Relaxed structures from a DFT study of interstitial C in InP (F-43m)

They can include metastable forms and reference structures, such as a clean host or a free molecule. Learned potentials proposed many of the starting structures, and made any amorphous part.

A periodic cell (CIn27P27, charge +2), relaxed in r2SCAN+rVV10:
55
Lattice="-8.8286 0 8.8286 0 8.8286 8.8286 -8.8286 8.8286 0" pbc="T T T"
In -2.96 2.892 0.066
In -8.829 8.778 0.053
In -8.83 11.741 2.931
In -8.962 5.846 3.121
In -5.888 2.778 3.159
P -4.486 4.454 4.373
P -7.304 7.256 4.37
P -10.31 10.264 4.392
In -3.053 2.898 5.755
In -8.85 8.71 5.762
In -2.954 8.804 5.941
In -5.888 5.868 5.962
In -8.799 2.884 6.074
In -11.806 5.899 6.076
In -14.592 8.704 6.1
P -7.262 10.164 7.131
P -10.512 13.445 7.063
P -10.234 7.371 7.429
P -4.45 7.367 7.417
P -13.157 10.312 7.442
P -7.317 4.405 7.457
In -8.905 11.827 7.872
In -6.052 14.505 8.843
In -8.809 5.871 8.902
In -5.93 8.848 8.89
In -11.602 8.945 8.924
In -14.688 11.744 8.893
In -11.801 14.726 8.878
C -8.893 11.72 10.043
P -13.269 7.292 10.188
P -10.306 4.379 10.314
P -16.182 10.259 10.314
P -7.351 7.358 10.372
P -4.452 10.27 10.37
P -13.189 13.2 10.351
P -10.287 16.112 10.352
P -7.648 12.832 10.513
P -9.961 10.497 10.609
In -11.813 5.87 11.704
In -14.7 8.749 11.7
In -14.675 14.7 11.801
In -11.792 17.598 11.801
In -8.666 8.77 12.019
In -11.774 11.869 11.961
P -10.388 7.376 13.183
P -13.195 10.193 13.174
P -16.178 13.213 13.214
P -13.212 16.125 13.322
P -7.277 10.201 13.53
P -10.294 13.201 13.481
In -8.815 5.97 14.558
In -14.633 11.732 14.574
P -13.291 13.127 16.228
P -16.235 16.091 16.232
P -10.328 10.227 16.272

A periodic cell (CIn27P27, charge +2), relaxed in r2SCAN+rVV10:
55
Lattice="-8.8286 0 8.8286 0 8.8286 8.8286 -8.8286 8.8286 0" pbc="T T T"
In -5.775 2.965 2.942
In -8.756 5.925 2.93
In -11.708 8.833 2.949
P -4.329 4.425 4.425
P -7.273 7.355 4.412
P -10.239 10.295 4.412
In -8.75 8.845 5.845
In -8.777 2.937 5.937
In -11.73 5.902 5.91
In -5.804 5.901 5.881
In -14.67 8.809 5.888
In -11.684 11.782 5.87
In -5.884 11.797 5.946
In -8.767 14.671 5.94
P -10.185 7.337 7.338
P -4.319 7.349 7.344
P -13.212 10.345 7.337
P -7.284 4.428 7.351
P -7.287 10.252 7.366
P -10.237 13.182 7.415
In -11.928 8.61 8.566
In -11.719 2.944 8.838
In -8.779 5.844 8.843
In -17.602 8.828 8.834
In -5.761 8.836 8.812
In -8.695 11.729 8.828
In -14.703 11.765 8.845
In -11.675 14.739 8.825
In -5.883 14.661 8.825
C -9.864 10.307 10.14
P -7.266 7.34 10.24
P -10.242 4.396 10.306
P -13.23 7.299 10.309
P -16.147 10.3 10.307
P -4.339 10.295 10.312
P -7.316 13.209 10.34
P -13.223 13.286 10.257
P -10.238 16.194 10.308
P -11.017 9.634 11.041
In -11.689 5.872 11.769
In -14.683 8.847 11.758
In -17.604 11.776 11.784
In -14.683 14.737 11.795
In -8.53 8.71 11.891
In -12.004 12.123 12.07
P -13.184 16.184 13.25
P -10.219 7.335 13.264
P -13.237 10.302 13.302
P -7.266 10.356 13.271
P -16.137 13.24 13.254
P -10.19 13.283 13.29
In -11.686 8.843 14.733
P -10.242 10.299 16.208
P -13.187 13.238 16.2
P -16.135 16.176 16.199

A periodic cell (CIn27P27, charge +4), relaxed in r2SCAN+rVV10:
55
Lattice="-8.8286 0 8.8286 0 8.8286 8.8286 -8.8286 8.8286 0" pbc="T T T"
In -2.906 2.884 0.082
In -8.842 8.813 0.07
In -8.821 11.726 2.961
In -5.786 2.736 3.132
In -9.016 5.956 3.133
P -4.47 4.461 4.375
P -7.292 7.273 4.373
P -10.301 10.259 4.416
In -3.017 2.911 5.766
In -8.821 8.739 5.777
In -8.816 2.906 6.045
In -11.798 5.88 5.998
In -5.894 5.865 5.952
In -14.687 8.76 5.979
In -2.949 8.816 5.957
P -7.237 10.13 7.217
P -10.479 13.354 7.202
P -7.326 4.399 7.423
P -10.193 7.307 7.382
P -4.43 7.342 7.39
P -13.246 10.348 7.374
In -8.837 11.773 8.037
In -14.505 6.047 8.589
In -11.852 8.705 8.608
In -8.796 5.827 8.907
In -3.001 5.902 8.896
In -5.874 8.779 8.905
In -14.728 11.758 8.897
P -10.278 4.364 10.333
P -7.338 7.315 10.348
P -13.19 7.355 10.301
P -4.409 10.242 10.339
P -16.186 10.268 10.321
P -13.247 13.223 10.339
P -10.319 16.147 10.328
P -10.069 10.482 10.48
C -8.885 11.655 10.481
P -7.724 12.836 10.456
In -11.738 5.838 11.742
In -14.72 8.816 11.741
In -14.707 14.686 11.839
In -11.787 17.603 11.829
In -8.661 8.694 11.966
In -11.875 11.91 11.958
P -10.369 7.372 13.232
P -13.206 10.211 13.225
P -16.197 13.2 13.257
P -13.238 16.134 13.319
P -7.347 10.253 13.416
P -10.3 13.199 13.417
In -8.843 5.905 14.624
In -14.674 11.732 14.624
P -13.237 13.104 16.225
P -16.266 16.136 16.218
P -10.309 10.243 16.253

A periodic cell (CIn27P27, atomic moments summing to 1 μB), relaxed in r2SCAN+rVV10:
55
Lattice="-8.8286 0 8.8286 0 8.8286 8.8286 -8.8286 8.8286 0" pbc="T T T"
P -7.299 7.282 4.317
P -10.229 10.193 4.306
P -4.389 4.348 4.383
In -11.735 11.583 5.735
In -5.855 5.84 5.849
In -8.738 8.77 5.795
In -14.522 8.949 5.96
C -12.914 10.008 7.044
P -10.237 7.29 7.225
P -7.449 4.471 7.308
P -4.424 7.329 7.321
P -7.351 10.272 7.304
P -10.326 13.183 7.258
P -12.936 11.294 8.182
In -11.751 8.749 8.599
In -2.998 5.791 8.761
In -8.869 5.938 8.833
In -5.893 8.815 8.793
In -8.86 11.745 8.759
In -6.253 3.304 9.159
P -13.215 7.36 10.2
P -10.327 10.242 10.213
P -7.353 13.197 10.222
P -10.301 16.109 10.196
P -10.314 4.413 10.274
P -7.379 7.388 10.303
P -16.261 10.275 10.329
P -4.41 10.277 10.257
P -13.313 13.417 10.467
In -11.774 5.898 11.747
In -14.677 8.816 11.7
In -2.919 8.771 11.664
In -11.813 11.737 11.669
In -5.894 11.76 11.725
In -8.823 14.675 11.691
In -8.852 2.978 11.781
In -8.836 8.877 11.769
In -5.937 6.042 11.905
P -10.287 7.355 13.222
P -13.25 10.283 13.2
P -10.299 13.188 13.15
P -7.299 10.294 13.271
P -16.203 13.267 13.256
P -13.191 16.248 13.267
In -11.754 14.66 14.624
In -8.817 5.922 14.738
In -11.786 8.811 14.674
In -14.716 11.766 14.673
In -8.849 11.753 14.668
P -10.318 10.286 16.144
P -13.236 13.233 16.136
P -16.113 16.255 16.15
In -8.846 8.818 17.602
In -11.779 11.768 17.618
In -14.719 14.706 17.607

A periodic cell (CIn27P27, charge +1, atomic moments summing to 0.5 μB), relaxed in r2SCAN+rVV10:
55
Lattice="-8.8286 0 8.8286 0 8.8286 8.8286 -8.8286 8.8286 0" pbc="T T T"
In -8.776 5.903 2.942
In -5.775 2.958 2.962
In -11.701 8.835 2.956
P -4.31 4.425 4.423
P -7.288 7.345 4.417
P -10.226 10.294 4.424
In -8.785 2.92 5.888
In -11.728 5.891 5.926
In -5.801 5.892 5.877
In -14.681 8.803 5.887
In -8.746 8.839 5.873
In -11.673 11.79 5.886
In -8.799 14.697 5.917
In -5.901 11.787 5.988
P -7.293 4.406 7.32
P -4.3 7.349 7.32
P -13.208 10.333 7.328
P -10.2 7.338 7.363
P -7.296 10.251 7.404
P -10.21 13.174 7.434
In -11.912 8.642 8.635
In -11.703 2.942 8.844
In -8.755 5.839 8.835
In -17.595 8.831 8.833
In -5.748 8.811 8.806
In -14.697 11.768 8.83
In -11.674 14.735 8.815
In -5.892 14.661 8.846
In -8.732 11.677 8.905
P -7.22 7.296 10.234
C -9.679 10.171 10.242
P -13.263 13.329 10.241
P -10.227 4.401 10.313
P -13.24 7.284 10.321
P -16.133 10.298 10.311
P -4.335 10.292 10.312
P -10.236 16.192 10.308
P -7.318 13.2 10.353
P -11.174 9.892 10.902
In -8.575 8.789 11.711
In -11.664 5.904 11.782
In -14.664 8.845 11.779
In -17.587 11.779 11.791
In -14.686 14.738 11.821
In -12.069 12.092 12.013
P -10.166 7.383 13.211
P -7.269 10.319 13.247
P -16.135 13.239 13.282
P -10.244 13.26 13.269
P -13.173 16.183 13.263
P -13.276 10.31 13.353
In -11.663 8.84 14.682
P -10.237 10.294 16.197
P -13.191 13.236 16.225
P -16.138 16.165 16.202

A periodic cell (CIn64P64, charge +2), relaxed in r2SCAN+rVV10:
129
Lattice="-11.7714 0 11.7714 0 11.7714 11.7714 -11.7714 11.7714 0" pbc="T T T"
In -5.956 5.959 0.021
In -8.833 8.835 0.01
In -3.225 3.226 0.317
In -8.833 5.9 2.939
In -11.761 8.836 2.936
In -5.897 8.839 2.943
In -8.848 11.766 2.923
In -5.919 2.962 2.978
In -2.955 5.931 2.979
In -14.695 11.76 2.983
In -11.761 14.69 2.972
P -4.414 4.421 4.417
P -7.36 7.362 4.411
P -10.305 10.306 4.41
P -13.244 13.245 4.432
In -11.75 5.957 5.817
In -5.933 11.76 5.838
In -8.794 2.962 5.852
In -2.949 2.951 5.895
In -5.889 5.9 5.882
In -14.715 8.837 5.891
In -8.828 8.839 5.874
In -2.955 8.816 5.865
In -17.65 11.777 5.89
In -11.768 11.769 5.895
In -8.837 14.712 5.888
In -11.776 17.646 5.885
P -7.354 4.421 7.357
P -10.297 7.368 7.354
P -4.411 7.362 7.359
P -13.246 10.303 7.358
P -7.361 10.305 7.357
P -16.185 13.244 7.356
P -10.303 13.245 7.358
P -13.244 16.186 7.357
In -11.458 3.217 8.551
In -3.103 11.52 8.664
In -5.875 2.951 8.822
In -14.704 5.934 8.838
In -8.793 5.929 8.816
In -2.946 5.879 8.823
In -17.649 8.837 8.827
In -11.764 8.848 8.821
In -5.904 8.816 8.815
In -20.556 11.758 8.845
In -14.713 11.778 8.829
In -8.845 11.768 8.822
In -11.777 14.714 8.829
In -5.924 14.703 8.835
In -8.833 17.645 8.826
In -11.749 20.552 8.836
P -10.258 4.455 10.343
P -13.242 7.386 10.3
P -7.349 7.368 10.314
P -16.184 10.303 10.296
P -10.3 10.302 10.305
P -19.11 13.245 10.297
P -13.244 13.244 10.298
P -7.381 13.244 10.301
P -16.184 16.186 10.297
P -10.304 16.184 10.296
P -13.243 19.115 10.297
P -4.44 10.265 10.352
In -11.776 5.943 11.765
In -14.722 8.848 11.778
In -8.83 8.838 11.773
In -17.647 11.769 11.773
In -11.775 11.778 11.767
In -5.932 11.782 11.767
In -20.57 14.69 11.781
In -14.713 14.714 11.764
In -8.845 14.724 11.777
In -17.656 17.647 11.765
In -11.769 17.649 11.772
In -14.704 20.553 11.79
In -11.758 23.461 11.777
P -16.189 7.368 13.245
P -19.132 10.306 13.237
P -13.237 10.302 13.242
P -22.104 13.24 13.208
P -16.184 13.245 13.238
P -10.3 13.24 13.242
P -19.129 16.185 13.243
P -13.245 16.184 13.237
P -7.364 16.189 13.243
P -16.198 19.112 13.249
P -10.306 19.131 13.236
P -13.263 22.061 13.247
P -13.199 4.457 13.285
P -10.289 7.361 13.252
P -7.355 10.295 13.252
P -4.452 13.203 13.291
In -11.769 8.838 14.71
In -14.72 11.768 14.697
In -8.833 11.775 14.708
In -17.653 14.712 14.705
In -11.765 14.724 14.697
In -14.715 17.646 14.708
In -20.594 17.654 14.719
In -17.655 20.595 14.719
P -13.228 7.368 16.193
P -16.185 10.305 16.181
P -10.288 10.295 16.184
P -13.241 13.244 16.161
P -7.358 13.231 16.185
P -19.154 13.255 16.159
P -22.07 16.185 16.184
P -16.189 16.182 16.187
P -10.3 16.189 16.179
P -19.125 19.123 16.187
P -13.264 19.154 16.158
P -16.192 22.067 16.19
In -11.773 11.781 17.607
In -14.707 14.703 17.618
In -17.657 17.655 17.656
In -20.593 20.594 17.657
P -13.187 10.264 19.099
P -16.209 13.241 19.104
P -10.251 13.201 19.089
P -19.126 16.182 19.124
P -13.251 16.245 19.068
P -22.062 19.111 19.114
P -16.188 19.126 19.124
P -19.12 22.067 19.119
P -13.91 13.976 21.409
P -19.156 19.154 22.049
P -22.062 22.058 22.048
P -16.248 16.249 22.062
C -13.076 12.88 22.222

A periodic cell (CIn64P64, atomic moments summing to 1 μB), relaxed in r2SCAN+rVV10:
129
Lattice="-11.7714 0 11.7714 0 11.7714 11.7714 -11.7714 11.7714 0" pbc="T T T"
In -11.763 11.766 0.005
In -5.868 2.937 2.946
In -11.767 8.82 2.952
In -5.907 8.81 2.956
In -14.685 11.763 2.964
In -8.827 11.768 2.952
In -11.763 14.713 2.954
P -4.395 4.403 4.418
P -7.369 7.339 4.433
P -10.295 10.291 4.424
P -13.215 13.233 4.438
In -11.765 5.888 5.9
In -5.869 5.877 5.885
In -8.826 8.834 5.901
In -11.739 11.765 5.913
In -14.703 14.702 5.895
In -8.847 14.68 5.918
P -7.362 4.415 7.348
P -4.353 7.325 7.329
P -13.313 10.317 7.303
P -7.268 10.267 7.305
P -10.307 7.372 7.383
P -16.202 13.242 7.352
P -10.247 13.161 7.438
P -13.211 16.159 7.359
In -12.024 8.68 8.717
In -5.903 2.939 8.823
In -8.832 5.876 8.834
In -5.821 8.801 8.793
In -8.619 11.739 8.845
In -14.748 11.764 8.833
In -11.739 14.686 8.835
In -14.68 17.634 8.826
In -8.829 17.65 8.829
In -11.763 20.594 8.829
P -7.254 7.283 10.249
C -9.363 10.281 10.233
P -10.303 4.413 10.302
P -13.365 7.263 10.317
P -16.21 10.294 10.308
P -4.402 10.295 10.299
P -19.137 13.239 10.304
P -13.315 13.295 10.279
P -7.286 13.281 10.33
P -16.185 16.177 10.281
P -10.299 16.179 10.307
P -13.232 19.121 10.304
P -11.017 10.039 10.589
In -8.563 8.851 11.721
In -14.676 2.952 11.782
In -11.746 5.925 11.763
In -14.759 8.816 11.786
In -17.67 11.774 11.785
In -5.829 11.796 11.791
In -20.602 14.714 11.776
In -14.756 14.74 11.785
In -8.827 14.706 11.763
In -17.621 17.624 11.782
In -5.906 17.641 11.788
In -11.771 17.651 11.78
In -14.706 20.596 11.773
In -8.83 20.592 11.778
In -12.025 11.916 11.939
P -13.205 4.43 13.245
P -10.227 7.44 13.15
P -22.068 13.237 13.249
P -10.303 13.235 13.241
P -19.138 16.193 13.243
P -13.243 16.176 13.248
P -16.17 19.118 13.249
P -13.232 22.061 13.249
P -16.21 7.332 13.265
P -19.134 10.291 13.253
P -13.36 10.29 13.326
P -7.273 10.338 13.297
P -16.212 13.254 13.258
P -4.359 13.255 13.268
P -7.369 16.165 13.26
P -10.297 19.118 13.252
In -14.699 5.879 14.717
In -8.859 5.913 14.68
In -11.742 8.839 14.658
In -8.833 11.759 14.718
In -17.685 14.727 14.727
In -11.769 14.712 14.721
In -14.706 17.65 14.725
In -8.833 17.643 14.728
In -17.632 20.583 14.735
In -14.789 11.781 14.772
P -13.198 7.351 16.156
P -16.198 10.268 16.205
P -10.306 10.294 16.179
P -19.134 13.239 16.199
P -13.248 13.239 16.184
P -7.359 13.241 16.176
P -22.048 16.177 16.187
P -16.19 16.185 16.188
P -10.309 16.18 16.199
P -19.141 19.124 16.174
P -13.24 19.122 16.196
P -16.189 22.077 16.187
In -14.666 8.815 17.636
In -17.627 11.777 17.64
In -23.532 17.643 17.648
In -17.686 17.646 17.645
In -14.754 20.58 17.633
In -8.833 8.823 17.651
In -11.772 11.772 17.654
In -5.899 11.769 17.656
In -14.702 14.724 17.654
In -8.825 14.707 17.653
P -13.232 10.297 19.13
P -16.17 13.249 19.123
P -10.298 13.239 19.127
P -19.137 16.171 19.131
P -13.244 16.187 19.135
P -22.069 19.12 19.128
P -16.214 19.112 19.12
P -19.137 22.064 19.127
In -14.709 11.771 20.597
In -17.638 14.723 20.593
In -11.77 14.711 20.598
In -14.79 17.595 20.593
In -17.67 20.589 20.599
In -20.604 23.537 20.601
P -13.231 13.235 22.072
P -16.205 16.156 22.102
P -19.134 19.117 22.079
P -22.068 22.063 22.076

A periodic cell (CIn64P64, charge -2), relaxed in r2SCAN+rVV10:
129
Lattice="-11.7714 0 11.7714 0 11.7714 11.7714 -11.7714 11.7714 0" pbc="T T T"
In -2.983 3.001 0.059
In -0.184 0.121 0.263
In -5.902 3.011 2.974
In -8.85 5.907 2.964
In -11.782 8.834 2.956
In -5.884 8.848 2.963
In -8.847 11.778 2.959
In -3.04 0.024 3.064
In -11.782 14.806 3.064
P -4.407 4.453 4.446
P -7.365 7.372 4.439
P -10.322 10.312 4.441
P -13.274 13.27 4.461
In -8.851 2.963 5.937
In -11.786 5.888 5.91
In -5.883 5.914 5.917
In -8.839 8.845 5.906
In -11.783 11.805 5.917
In -5.876 11.779 5.914
In -14.69 14.788 5.945
In -5.946 0.095 5.958
P -13.189 16.262 7.335
P -7.361 4.435 7.388
P -10.31 7.364 7.38
P -4.405 7.378 7.386
P -13.255 10.304 7.37
P -7.367 10.315 7.384
P -16.18 13.288 7.388
P -10.307 13.284 7.372
In -5.884 8.845 8.848
In -14.732 11.776 8.845
In -8.842 11.812 8.839
In -11.8 14.773 8.845
In -14.7 17.632 8.824
In -11.787 2.939 8.864
In -14.684 5.83 8.857
In -8.843 5.891 8.862
In -11.785 8.838 8.851
In -17.683 14.714 8.861
In -20.879 11.766 9.143
P -10.308 4.409 10.332
P -13.245 7.348 10.318
P -7.359 7.366 10.323
P -16.194 10.273 10.289
P -10.295 10.308 10.313
P -4.418 10.325 10.322
P -19.143 13.197 10.308
P -13.238 13.238 10.305
P -7.36 13.28 10.308
P -16.19 16.181 10.317
P -10.28 16.26 10.254
P -13.229 19.129 10.286
In -8.84 14.798 11.737
In -11.78 5.886 11.806
In -17.69 5.974 11.792
In -14.726 8.829 11.788
In -8.834 8.833 11.799
In -2.92 8.839 11.757
In -17.663 11.732 11.78
In -11.768 11.78 11.789
In -5.889 11.814 11.785
In -20.616 14.658 11.766
In -14.714 14.699 11.778
In -17.66 17.653 11.786
In -11.754 17.657 11.77
P -13.228 10.281 13.248
P -7.348 10.319 13.249
P -16.167 13.199 13.244
P -10.291 13.292 13.214
P -19.11 16.102 13.196
P -13.237 16.18 13.242
P -16.153 19.123 13.221
P -13.258 4.447 13.302
P -10.296 7.348 13.265
P -16.166 7.369 13.296
P -19.15 10.295 13.264
P -4.443 13.272 13.296
P -7.368 16.228 13.257
P -10.305 19.143 13.255
P -22.103 13.32 13.35
P -13.375 22.075 13.382
In -20.652 17.493 14.64
In -14.688 11.749 14.736
In -8.825 11.829 14.682
In -17.648 14.662 14.711
In -11.772 14.71 14.726
In -14.709 17.644 14.714
In -17.62 20.604 14.684
In -14.655 5.967 14.818
In -11.811 8.791 14.758
P -19.004 18.885 15.948
P -10.279 10.324 16.105
P -16.173 10.298 16.221
P -19.132 13.231 16.209
P -13.183 13.19 16.211
P -7.386 13.298 16.197
P -16.148 16.122 16.165
P -10.312 16.19 16.21
P -13.251 19.122 16.196
P -13.112 7.297 16.342
P -22.12 16.277 16.295
P -16.272 22.072 16.276
In -8.737 8.636 17.212
In -20.6 14.758 17.642
In -14.666 8.809 17.655
In -11.684 11.73 17.716
In -14.68 14.666 17.652
In -17.623 17.576 17.653
In -14.726 20.592 17.671
In -23.134 17.975 18.131
P -18.902 21.704 18.809
P -13.284 10.357 19.148
P -19.175 16.247 19.145
P -13.234 16.151 19.139
P -16.108 19.017 19.108
P -16.208 13.285 19.154
P -10.294 13.258 19.201
P -21.313 20.403 19.595
C -20.33 21.793 19.859
In -20.853 17.877 20.331
In -14.736 11.828 20.63
In -17.695 14.792 20.602
In -17.58 20.474 20.588
In -11.814 8.965 20.675
P -19.164 19.098 22.039
P -13.29 13.292 22.14
P -16.219 16.222 22.119
P -22.34 22.147 22.429
In -20.604 20.614 23.503

A periodic cell (CIn64P64, charge -1, atomic moments summing to 0.5 μB), relaxed in r2SCAN+rVV10:
129
Lattice="-11.7714 0 11.7714 0 11.7714 11.7714 -11.7714 11.7714 0" pbc="T T T"
In -0.001 0.008 0.011
In -2.938 5.866 2.939
In -14.709 11.777 2.971
In -11.784 14.704 2.991
P -10.176 10.21 4.294
P -4.372 4.36 4.42
P -7.286 7.309 4.378
P -13.192 13.166 4.474
In -8.747 8.789 5.84
In -11.676 11.532 5.802
In -8.822 2.945 5.883
In -5.838 5.85 5.878
In -2.939 8.825 5.885
In -14.687 14.646 5.925
In -8.824 14.719 5.918
In -11.785 17.642 5.901
In -14.454 8.987 6.032
C -12.829 10.05 7.044
P -7.383 4.453 7.346
P -10.211 7.285 7.274
P -7.354 10.301 7.349
P -10.322 13.195 7.286
P -4.406 7.35 7.36
P -16.337 13.347 7.375
P -13.253 16.164 7.375
P -12.99 11.323 8.256
In -11.72 8.819 8.586
In -8.844 0.025 8.845
In -11.778 2.972 8.824
In -14.718 5.929 8.825
In -8.819 5.9 8.847
In -5.884 8.834 8.82
In -0.009 8.828 8.835
In -8.863 11.776 8.81
In -11.86 14.565 8.801
In -14.719 17.647 8.845
In -8.86 17.62 8.839
In -5.972 3.034 8.873
In -15.131 12.016 9.137
P -13.211 7.444 10.211
P -10.338 10.275 10.247
P -10.347 16.106 10.246
P -10.322 4.452 10.306
P -7.371 7.396 10.311
P -4.41 10.302 10.298
P -7.359 13.235 10.279
P -19.174 13.284 10.336
P -16.231 16.244 10.342
P -13.246 19.124 10.309
P -16.363 10.28 10.43
P -13.383 13.41 10.48
In -11.795 5.959 11.746
In -14.695 8.859 11.732
In -11.842 11.777 11.679
In -8.843 14.704 11.749
In -11.764 17.611 11.735
In -14.699 2.955 11.774
In -8.869 2.994 11.801
In -5.914 5.955 11.807
In -8.847 8.888 11.764
In -5.887 11.78 11.766
In -14.709 20.611 11.781
In -17.746 11.825 11.861
In -14.78 14.873 11.922
P -13.215 4.421 13.238
P -16.147 7.345 13.211
P -10.305 7.391 13.242
P -13.257 10.322 13.235
P -10.331 13.217 13.194
P -4.394 13.236 13.238
P -7.345 16.16 13.219
P -10.281 19.078 13.195
P -19.148 10.282 13.272
P -7.342 10.315 13.264
P -22.084 13.259 13.259
P -16.229 13.292 13.295
P -19.147 16.226 13.266
P -13.237 16.279 13.329
P -16.192 19.173 13.278
P -13.235 22.073 13.255
In -8.848 5.923 14.733
In -17.615 8.812 14.688
In -11.793 8.844 14.711
In -20.571 11.803 14.698
In -14.728 11.794 14.71
In -8.851 11.789 14.695
In -11.771 14.699 14.685
In -5.877 14.703 14.708
In -8.807 17.64 14.695
In -11.742 20.55 14.664
In -17.676 14.774 14.764
In -14.713 17.74 14.78
In -17.625 20.656 14.781
P -13.245 7.348 16.187
P -16.179 10.299 16.182
P -10.316 10.314 16.184
P -7.365 13.237 16.174
P -19.126 13.267 16.2
P -13.252 13.26 16.185
P -22.066 16.194 16.202
P -16.189 16.241 16.22
P -10.283 16.156 16.151
P -19.131 19.162 16.203
P -13.215 19.174 16.209
P -16.113 22.079 16.281
In -17.656 11.774 17.649
In -11.752 17.639 17.604
In -8.855 8.841 17.668
In -11.782 11.787 17.657
In -5.902 11.772 17.662
In -14.715 14.742 17.66
In -17.623 17.747 17.7
P -13.245 10.304 19.131
P -16.183 13.25 19.12
P -10.309 13.261 19.131
P -19.106 16.22 19.124
P -13.24 16.218 19.122
P -22.085 19.122 19.139
P -16.113 19.242 19.125
P -19.158 22.087 19.139
In -14.716 11.783 20.6
In -17.658 14.724 20.592
In -17.692 20.595 20.593
P -13.234 13.25 22.068
P -16.166 16.189 22.057
P -19.144 19.1 22.06
P -22.076 22.075 22.078
In -17.648 17.65 23.531
In -20.594 20.593 23.53

A periodic cell (CIn64P64, charge +1, atomic moments summing to 0.5 μB), relaxed in r2SCAN+rVV10:
129
Lattice="-11.7714 0 11.7714 0 11.7714 11.7714 -11.7714 11.7714 0" pbc="T T T"
In -0.015 0.018 0.022
In -0.015 2.92 2.926
In -2.958 5.869 2.921
In -11.785 8.846 2.965
P -4.417 4.394 4.395
P -7.316 7.345 4.368
P -10.279 10.295 4.42
P -13.256 13.224 4.402
In -8.71 8.877 5.838
In -2.947 2.93 5.873
In -5.873 5.876 5.87
In -0.034 5.879 5.867
In -11.643 5.968 5.871
In -14.715 8.822 5.893
In -2.953 8.82 5.879
In -11.784 11.752 5.869
In -8.879 14.692 5.863
P -7.334 4.392 7.34
P -10.142 7.391 7.317
P -16.187 13.221 7.34
P -13.258 16.174 7.347
P -4.417 7.348 7.351
P -13.237 10.268 7.364
P -7.296 10.337 7.359
P -10.333 13.223 7.351
In -11.665 8.817 8.742
C -13.601 5.831 8.822
In -8.756 5.879 8.829
In -2.948 5.88 8.823
In -5.857 8.836 8.832
In -0.039 8.839 8.825
In -8.878 11.721 8.802
In -14.727 11.75 8.812
In -6.076 14.597 8.812
In -17.644 14.696 8.821
In -11.803 14.698 8.823
In -8.903 17.656 8.822
In -11.642 2.915 8.911
P -13.044 7.032 9.987
P -16.198 10.236 10.247
P -10.149 4.366 10.338
P -7.321 7.362 10.31
P -10.317 10.265 10.305
P -4.405 10.316 10.312
P -19.089 13.193 10.289
P -13.269 13.22 10.292
P -7.473 13.167 10.335
P -16.189 16.178 10.293
P -10.349 16.176 10.304
P -13.262 19.128 10.301
In -14.719 8.606 11.547
In -11.662 5.795 11.772
In -8.812 8.82 11.762
In -17.626 11.723 11.773
In -11.823 11.723 11.756
In -5.901 11.768 11.774
In -20.485 14.662 11.821
In -14.724 14.709 11.764
In -8.926 14.682 11.787
In -17.628 17.658 11.783
In -11.808 17.656 11.782
In -14.71 20.609 11.782
In -8.895 20.619 11.788
In -6.098 17.664 11.884
P -13.329 10.181 13.122
P -13.24 4.415 13.215
P -16.198 7.3 13.177
P -10.316 7.364 13.212
P -19.138 10.285 13.232
P -7.374 10.305 13.247
P -22.048 13.242 13.244
P -16.182 13.231 13.239
P -4.43 13.256 13.225
P -10.393 13.204 13.257
P -7.485 16.133 13.309
P -19.071 16.183 13.281
P -13.272 16.18 13.254
P -16.176 19.138 13.262
P -10.345 19.129 13.259
P -13.255 22.084 13.261
In -8.878 5.856 14.665
In -17.623 8.828 14.665
In -11.824 8.816 14.666
In -5.904 8.831 14.708
In -20.586 11.769 14.719
In -14.706 11.753 14.695
In -8.871 11.767 14.705
In -2.98 11.772 14.712
In -11.83 14.701 14.737
In -5.908 14.705 14.712
In -14.717 17.665 14.735
In -17.605 14.704 14.761
In -8.89 17.668 14.751
P -10.39 10.315 16.145
P -19.245 19.162 16.11
P -13.27 7.348 16.161
P -16.182 10.295 16.174
P -19.121 13.248 16.196
P -7.38 13.227 16.169
P -22.107 16.176 16.166
P -10.326 16.157 16.193
P -13.236 19.119 16.219
P -16.206 22.055 16.197
P -13.325 13.323 16.266
P -16.174 16.219 16.251
In -17.843 17.641 17.537
In -8.926 8.845 17.622
In -11.83 11.793 17.641
In -5.909 11.773 17.646
In -17.601 11.818 17.651
In -8.822 14.711 17.651
In -14.658 14.919 17.858
P -16.521 19.293 18.97
P -13.273 10.311 19.123
P -10.324 13.247 19.096
P -19.203 16.177 19.118
P -22.123 19.133 19.116
P -19.257 22.136 19.073
P -16.173 13.312 19.167
P -12.989 16.461 19.416
In -14.719 11.79 20.607
In -8.89 11.807 20.61
In -15.723 17.663 20.598
In -17.866 20.716 20.605
P -13.238 13.27 22.067
P -19.216 19.134 22.075
P -22.118 22.087 22.072
P -16.526 16.032 22.229
In -14.718 14.731 23.526

A periodic cell (CIn27P27, charge +4), relaxed in HSE06:
55
Lattice="-8.8286 0 8.8286 0 8.8286 8.8286 -8.8286 8.8286 0" pbc="T T T"
In -0.086 0.085 0.089
In -2.737 2.783 0.124
In -5.994 6.001 0.053
In -2.718 0.222 2.708
In -0.145 2.776 2.729
In -8.771 5.861 2.948
In -5.887 2.986 2.965
In -2.978 5.912 2.976
In -5.867 8.769 2.956
P -4.402 4.409 4.406
P -7.334 7.321 4.411
P -10.263 10.308 4.473
In -8.757 2.929 5.854
In -2.965 2.98 5.889
In -11.45 5.907 5.931
In -5.868 5.863 5.872
In -8.785 8.76 5.872
In -2.944 8.762 5.864
In -5.986 0.058 5.989
In -0.048 5.993 5.991
In -5.948 11.42 5.955
P -7.324 4.386 7.33
P -4.398 7.317 7.336
P -13.203 10.272 7.33
P -10.267 13.211 7.339
P -10.244 7.421 7.443
P -7.45 10.2 7.457
In -5.853 2.929 8.763
In -8.755 5.873 8.763
In -2.936 5.854 8.769
In -5.863 8.757 8.781
In -11.778 8.869 8.874
In -8.867 11.772 8.875
P -7.429 7.421 10.248
P -13.203 13.193 10.241
P -10.292 4.504 10.284
P -13.225 7.345 10.284
P -16.105 10.298 10.31
P -10.334 10.328 10.342
P -4.474 10.318 10.255
P -7.34 13.22 10.277
P -10.313 16.108 10.317
In -5.915 5.906 11.45
In -8.864 8.867 11.779
In -11.804 11.786 11.812
P -10.274 7.338 13.221
P -13.225 10.238 13.234
P -7.321 10.273 13.205
P -10.239 13.197 13.217
P -15.753 13.506 13.573
P -13.544 15.722 13.556
C -14.325 14.305 14.324
P -13.578 13.515 15.762
P -10.302 10.296 16.104
P -16.29 16.294 16.289
